Relaxed structures: TaNbMo2O11

In TaNbMo2O11, every Nb atom was replaced by V or Sb. Each began in the structure of TaNbMo2O11, and the atoms and the lattice relaxed within its symmetry.

TaVMo2O11 (R3m), held on the lattice of TaNbMo2O11, relaxed in PBE+D3(BJ) (GPAW):
{"group": "R3m", "cell": {"a": 5.663, "c": 25.225}, "sites": [["Mo", "3a", 0, 0, 0.1112], ["Mo", "3a", 0, 0, 0.8914], ["O", "3a", 0, 0, 0.1783], ["O", "3a", 0, 0, 0.8236], ["O", "9b", 0.0136, 0.5068, 0.2473], ["O", "9b", 0.1718, 0.3436, 0.087], ["O", "9b", 0.1731, 0.3461, 0.3314], ["Ta", "3a", 0, 0, 0.3693], ["V", "3a", 0, 0, 0.629]]}
